Relaxed structures: Co2Ag2Ir3

Biaxial strain was applied to Co2Ag2Ir3 in the (001) plane. Positive strain is tensile. Indices refer to the conventional cell of the ordered crystal (Cm). The atoms and the rest of the lattice relaxed, so that the only stress is the imposed one.

Co2Ag2Ir3 (Cm), spin-polarized, relaxed in r2SCAN (doubtful):
{"group": "Cm", "cell": {"a": 9.757, "b": 2.695, "c": 7.723, "beta": 91.91}, "sites": [["Ag", "2a", 0.1641, 0, 0.4586], ["Ag", "2a", 0.1955, 0.5, 0.1282], ["Co", "2a", 0.0602, 0.5, 0.7546], ["Co", "2a", 0.4031, 0.5, 0.5691], ["Ir", "2a", 0.2858, 0, 0.7973], ["Ir", "2a", 0.435, 0, 0.2941], ["Ir", "2a", 0.4562, 0.5, 0.9981]]}

Co2Ag2Ir3 (Cm), spin-polarized, relaxed in HSE06 (doubtful):
{"group": "Cm", "cell": {"a": 9.839, "b": 2.748, "c": 7.668, "beta": 91.44}, "sites": [["Ag", "2a", 0.1563, 0, 0.4572], ["Ag", "2a", 0.2015, 0.5, 0.132], ["Co", "2a", 0.0679, 0.5, 0.7499], ["Co", "2a", 0.385, 0.5, 0.5655], ["Ir", "2a", 0.2879, 0, 0.8116], ["Ir", "2a", 0.4363, 0, 0.2862], ["Ir", "2a", 0.4651, 0.5, 0.9975]]}

Co2Ag2Ir3 (Cm), -1.6% biaxial strain in the (001) plane, spin-polarized, relaxed in PBEsol:
{"group": "Cm", "cell": {"a": 9.036, "b": 2.65, "c": 7.955, "beta": 93.92}, "sites": [["Ag", "2a", 0.1545, 0, 0.5457], ["Ag", "2a", 0.2094, 0.5, 0.8605], ["Co", "2a", 0.0562, 0.5, 0.2707], ["Co", "2a", 0.3803, 0.5, 0.4279], ["Ir", "2a", 0.2809, 0, 0.1753], ["Ir", "2a", 0.4334, 0, 0.7091], ["Ir", "2a", 0.4853, 0.5, 0.0108]]}

Co2Ag2Ir3 (Cm), -1.6% biaxial strain in the (001) plane, spin-polarized, relaxed in r2SCAN (doubtful):
{"group": "Cm", "cell": {"a": 9.589, "b": 2.652, "c": 7.857, "beta": 90.91}, "sites": [["Ag", "2a", 0.164, 0, 0.4603], ["Ag", "2a", 0.1965, 0.5, 0.1317], ["Co", "2a", 0.0587, 0.5, 0.7509], ["Co", "2a", 0.401, 0.5, 0.5668], ["Ir", "2a", 0.2865, 0, 0.7992], ["Ir", "2a", 0.4351, 0, 0.293], ["Ir", "2a", 0.4583, 0.5, 0.9981]]}

Co2Ag2Ir3 (Cm), -0.8% biaxial strain in the (001) plane, spin-polarized, relaxed in PBEsol:
{"group": "Cm", "cell": {"a": 9.11, "b": 2.671, "c": 7.879, "beta": 93.26}, "sites": [["Ag", "2a", 0.156, 0, 0.5446], ["Ag", "2a", 0.2085, 0.5, 0.8609], ["Co", "2a", 0.0554, 0.5, 0.2692], ["Co", "2a", 0.3828, 0.5, 0.4291], ["Ir", "2a", 0.2808, 0, 0.1775], ["Ir", "2a", 0.4338, 0, 0.709], ["Ir", "2a", 0.4827, 0.5, 0.0097]]}

Co2Ag2Ir3 (Cm), -0.8% biaxial strain in the (001) plane, spin-polarized, relaxed in r2SCAN (doubtful):
{"group": "Cm", "cell": {"a": 9.671, "b": 2.674, "c": 7.792, "beta": 91.43}, "sites": [["Ag", "2a", 0.1641, 0, 0.4597], ["Ag", "2a", 0.1959, 0.5, 0.13], ["Co", "2a", 0.0594, 0.5, 0.753], ["Co", "2a", 0.4021, 0.5, 0.5677], ["Ir", "2a", 0.2863, 0, 0.798], ["Ir", "2a", 0.4351, 0, 0.2935], ["Ir", "2a", 0.4571, 0.5, 0.9982]]}

Co2Ag2Ir3 (Cm), -0.8% biaxial strain in the (001) plane, spin-polarized, relaxed in HSE06 (doubtful):
{"group": "Cm", "cell": {"a": 9.751, "b": 2.726, "c": 7.74, "beta": 90.79}, "sites": [["Ag", "2a", 0.1562, 0, 0.4569], ["Ag", "2a", 0.2015, 0.5, 0.1325], ["Co", "2a", 0.0675, 0.5, 0.7494], ["Co", "2a", 0.3846, 0.5, 0.565], ["Ir", "2a", 0.2884, 0, 0.8122], ["Ir", "2a", 0.4361, 0, 0.286], ["Ir", "2a", 0.4657, 0.5, 0.9979]]}

Co2Ag2Ir3 (Cm), +0.8% biaxial strain in the (001) plane, spin-polarized, relaxed in PBEsol:
{"group": "Cm", "cell": {"a": 9.257, "b": 2.714, "c": 7.736, "beta": 91.64}, "sites": [["Ag", "2a", 0.1587, 0, 0.5421], ["Ag", "2a", 0.2057, 0.5, 0.8624], ["Co", "2a", 0.055, 0.5, 0.2648], ["Co", "2a", 0.3881, 0.5, 0.4314], ["Ir", "2a", 0.2817, 0, 0.1837], ["Ir", "2a", 0.4346, 0, 0.7085], ["Ir", "2a", 0.4761, 0.5, 0.0072]]}

Co2Ag2Ir3 (Cm), +0.8% biaxial strain in the (001) plane, spin-polarized, relaxed in r2SCAN (doubtful):
{"group": "Cm", "cell": {"a": 9.833, "b": 2.717, "c": 7.658, "beta": 92.32}, "sites": [["Ag", "2a", 0.1641, 0, 0.4576], ["Ag", "2a", 0.1953, 0.5, 0.1267], ["Co", "2a", 0.061, 0.5, 0.7555], ["Co", "2a", 0.4037, 0.5, 0.5705], ["Ir", "2a", 0.2852, 0, 0.7971], ["Ir", "2a", 0.4351, 0, 0.2946], ["Ir", "2a", 0.4556, 0.5, 0.998]]}

Co2Ag2Ir3 (Cm), +0.8% biaxial strain in the (001) plane, spin-polarized, relaxed in HSE06 (doubtful):
{"group": "Cm", "cell": {"a": 9.916, "b": 2.77, "c": 7.605, "beta": 92.01}, "sites": [["Ag", "2a", 0.1559, 0, 0.4575], ["Ag", "2a", 0.2016, 0.5, 0.1316], ["Co", "2a", 0.0685, 0.5, 0.7505], ["Co", "2a", 0.3848, 0.5, 0.5658], ["Ir", "2a", 0.2878, 0, 0.8113], ["Ir", "2a", 0.4364, 0, 0.2863], ["Ir", "2a", 0.4648, 0.5, 0.9971]]}

Co2Ag2Ir3 (Cm), +1.6% biaxial strain in the (001) plane, spin-polarized, relaxed in PBEsol:
{"group": "Cm", "cell": {"a": 9.331, "b": 2.736, "c": 7.673, "beta": 90.69}, "sites": [["Ag", "2a", 0.1598, 0, 0.5411], ["Ag", "2a", 0.204, 0.5, 0.8637], ["Co", "2a", 0.0556, 0.5, 0.2617], ["Co", "2a", 0.3907, 0.5, 0.4324], ["Ir", "2a", 0.2828, 0, 0.1874], ["Ir", "2a", 0.4348, 0, 0.708], ["Ir", "2a", 0.4724, 0.5, 0.0057]]}

Co2Ag2Ir3 (Cm), +1.6% biaxial strain in the (001) plane, spin-polarized, relaxed in r2SCAN (doubtful):
{"group": "Cm", "cell": {"a": 9.912, "b": 2.738, "c": 7.589, "beta": 92.54}, "sites": [["Ag", "2a", 0.1636, 0, 0.4568], ["Ag", "2a", 0.1955, 0.5, 0.1256], ["Co", "2a", 0.062, 0.5, 0.7555], ["Co", "2a", 0.403, 0.5, 0.5717], ["Ir", "2a", 0.2845, 0, 0.7978], ["Ir", "2a", 0.4356, 0, 0.2951], ["Ir", "2a", 0.4558, 0.5, 0.9975]]}

Co2Ag2Ir3 (Cm), +1.6% biaxial strain in the (001) plane, spin-polarized, relaxed in HSE06 (doubtful):
{"group": "Cm", "cell": {"a": 9.998, "b": 2.792, "c": 7.541, "beta": 92.62}, "sites": [["Ag", "2a", 0.1554, 0, 0.4574], ["Ag", "2a", 0.2018, 0.5, 0.1313], ["Co", "2a", 0.0694, 0.5, 0.7511], ["Co", "2a", 0.3846, 0.5, 0.5662], ["Ir", "2a", 0.2878, 0, 0.8111], ["Ir", "2a", 0.4364, 0, 0.2863], ["Ir", "2a", 0.4648, 0.5, 0.9966]]}

Co2Ag2Ir3 (Cm), +1.6% biaxial strain in the (001) plane, other dimensions held, spin-polarized, relaxed in PBEsol:
{"group": "Cm", "cell": {"a": 9.33, "b": 2.736, "c": 7.806, "beta": 92.53}, "sites": [["Ag", "2a", 0.1584, 0, 0.543], ["Ag", "2a", 0.2045, 0.5, 0.863], ["Co", "2a", 0.0566, 0.5, 0.2639], ["Co", "2a", 0.3885, 0.5, 0.4309], ["Ir", "2a", 0.2835, 0, 0.1831], ["Ir", "2a", 0.4338, 0, 0.7089], ["Ir", "2a", 0.4749, 0.5, 0.0071]]}

Co2Ag2Ir3 (Cm), +1.6% biaxial strain in the (001) plane, other dimensions held, spin-polarized, relaxed in r2SCAN (doubtful):
{"group": "Cm", "cell": {"a": 9.909, "b": 2.738, "c": 7.726, "beta": 91.82}, "sites": [["Ag", "2a", 0.1648, 0, 0.4579], ["Ag", "2a", 0.193, 0.5, 0.1257], ["Co", "2a", 0.062, 0.5, 0.7583], ["Co", "2a", 0.4053, 0.5, 0.5702], ["Ir", "2a", 0.2867, 0, 0.7958], ["Ir", "2a", 0.4356, 0, 0.2943], ["Ir", "2a", 0.4527, 0.5, 0.9978]]}
